Crystal record: Sr4In2Hg6Sn3Ge5 (Fmm2)

Sr4In2Hg6Sn3Ge5 was derived from Sr2InAu3Sn4 (P-4m2) by replacing 62.5% of the Sn by Ge in an ordered pattern, then replacing Au by Hg.

Method
r2SCAN: meta-GGA DFT (our DFT code), gave the structure
PBEsol: plane-wave DFT (our DFT code), relaxed for itself
PET-MAD-S 1.6: machine-learned potential, relaxed for itself

Computing times, on virtual CPUs of a shared AMD EPYC server
Method | k-points | One run
r2SCAN (our DFT code) | 5×5×5 | 3.6 min on 2 CPUs
r2SCAN (VASP) | 5×5×5 | not given
PBEsol (our DFT code) | 5×5×5 | 2.8 min on 2 CPUs
r2SCAN+SOC (our DFT code) | 5×5×5 | 4.5 min on 8 CPUs
MS1 (VASP) | 5×5×5 | not given
HISS (our DFT code) | 5×5×5 | 3.2 min on 16 CPUs
HSE06 (our DFT code) | 5×5×5 | 4.9 min on 16 CPUs
PET-MAD-S 1.6 | n/a | under 1 s on 1 CPU
One run is the wall time to compute the 20-atom cell from scratch, at fixed geometry with those k-points, plus any analysis of its bands, orbitals and charges, which differs between methods.

A machine-learned potential finds that this structure, once disturbed, distorts and gains at least 10 meV per atom. The density of states is a broadened average over interpolated bands, and can be 20% or more from the value at the Fermi level itself.

Structure
data_Sr4In2Hg6Sn3Ge5
_symmetry_space_group_name_H-M 'Fmm2'
_symmetry_Int_Tables_number 42
_cell_length_a 9.158
_cell_length_b 10.09
_cell_length_c 22.868
_cell_angle_alpha 90
_cell_angle_beta 90
_cell_angle_gamma 90
loop_
_atom_site_label
_atom_site_fract_x
_atom_site_fract_y
_atom_site_fract_z
Sr1 0.25 0.25 0.1186
Sr2 0 0 0.872
Sr3 0 0 0.3782
In1 0 0.242 0.2472
Ge1 0 0.2472 0.0029
Sn1 0.2573 0 0.4951
Ge2 0.25 0.25 0.3168
Ge3 0 0 0.1863
Sn2 0 0 0.6843
Hg1 0.2449 0 0.2599
Hg2 0.25 0.25 0.4309
Hg3 0 0 0.0726
Hg4 0 0 0.564

Properties
Property | r2SCAN | PBEsol | PET-MAD-S 1.6
Formation energy (eV/atom) | −0.282 | −0.320 | −0.267
Volume per atom (Å³) | 26.41 | 25.72 | 26.40
Density of states within 0.4 eV of E_F (states/eV per atom) | 0.26 | 0.30 | n/a

It has no band gap in r2SCAN. It has none in HISS or HSE06 either.

Stability
At 0 K, PET-MAD-S 1.6 finds a vibration that is very soft or unstable.